Relaxed structures: PtSi

Films of PtSi with (100) faces were cut to different thicknesses. Each has the bulk's composition, and bare surfaces. The in-plane lattice was held at the bulk's, and all atoms relaxed.

The (100) surface of PtSi (Pnma), 13.9 Å film, relaxed in PBEsol (VASP):
20
Lattice="3.6034 0 0 0 5.9254 0 0 0 26.1424" pbc="T T F"
Si 2.703 5.397 6.584
Pt 0.901 4.079 7.429
Pt 2.703 1.684 7.563
Si 0.901 0.436 8.398
Si 2.703 3.489 9.188
Pt 0.901 4.839 10.284
Pt 2.703 1.181 10.353
Si 0.901 2.523 11.22
Si 2.703 5.433 12.088
Pt 2.703 1.832 13.084
Pt 0.901 4.093 13.059
Si 0.901 0.493 14.054
Si 2.703 3.403 14.922
Pt 0.901 4.745 15.789
Pt 2.703 1.086 15.859
Si 0.901 2.437 16.954
Si 2.703 5.489 17.744
Pt 0.901 4.241 18.579
Pt 2.703 1.847 18.713
Si 0.901 0.529 19.559
